Computed properties of HfPtCu4 (F-43m)

HfPtCu4 was built from HfIrCu4 (F-43m) by replacing Ir by Pt.

Our DFT code relaxed the cell in r2SCAN, with our DFT code's soft PAW datasets, plane waves to 500 eV, Gaussian smearing of 0.1 eV. A copy was also relaxed with PBEsol (our DFT code).

Computing times, on virtual CPUs of a shared AMD EPYC server
Method | k-points | One run
r2SCAN (our DFT code) | 9×9×9 | 41 s on 1 CPU
PBEsol (our DFT code) | 9×9×9 | 27 s on 1 CPU
SCAN (GPAW) | 9×9×9 | not given
HSE06 (our DFT code) | 7×7×7 | 52 s on 4 CPUs
sX-LDA (VASP) | 8×8×8 | not given
One run is the wall time to compute the 6-atom cell from scratch, at fixed geometry with those k-points, plus any analysis of its bands, orbitals and charges, which differs between methods. sX-LDA (VASP) takes its exact exchange from every second k-point along each axis.

The plasma energy is the unscreened one, from the bands' slopes on the Fermi surface, which was sampled on a fine grid of its own, and not on the k-mesh. It is not the plasmon's energy, which is shifted by transitions between bands. Among metals that have been measured, Drude fits to optical data mostly come within 10% of such values for simple and noble metals. They are up to about 40% lower for transition metals and their compounds, and lower still for strongly correlated ones. Spin-orbit coupling can matter with Hf and Pt: in tests on metals with 5d elements, it lowered the plasma energy by 5% typically and 17% at most. The resistivity is only the part that phonons cause in a perfect, ordered crystal, by the Boltzmann equation with harmonic phonons and no thermal expansion. In tests, half of 74 compounds measured 1.1 to 2 times r2SCAN's value, or 1.2 to 2.1 times PBEsol's, in part from their defects. A quarter measured more, carbides often several times as much, and a few about a third less than was computed. Spin-orbit coupling is left out, and can matter with Hf or Pt: in tests with Ta, W, Re, Ir and Pt, leaving it out put the resistivity 4 to 36% low.

data_HfPtCu4
_symmetry_space_group_name_H-M 'F-43m'
_symmetry_Int_Tables_number 216
_cell_length_a 6.824
_cell_length_b 6.824
_cell_length_c 6.824
_cell_angle_alpha 90
_cell_angle_beta 90
_cell_angle_gamma 90
loop_
_atom_site_label
_atom_site_fract_x
_atom_site_fract_y
_atom_site_fract_z
Cu1 0.1245 0.1245 0.6245
Hf1 0 0 0
Pt1 0.25 0.25 0.25

At 0 K, r2SCAN finds no imaginary vibration in a supercell of 162 atoms.

Property | Method and value
Formation energy (eV/atom) | r2SCAN gives −0.426, PBEsol gives −0.410
Volume per atom (Å³) | r2SCAN gives 13.24, PBEsol gives 13.06
Resistivity from phonons at 300 K (mean over directions), in μΩ cm | r2SCAN gives 18.2, PBEsol gives 19.6
Drude plasma energy (mean over directions), in eV | r2SCAN gives 2.83, PBEsol gives 2.80

It has no band gap in r2SCAN. It has none in HSE06 or sX-LDA either. In VASP, PBEsol gives a Drude plasma energy (mean over directions) of 2.70 eV (while in our DFT code it gives 2.80 eV). SOGGA11 in the program VASP disagrees on the volume per atom, giving 14.22 Å³.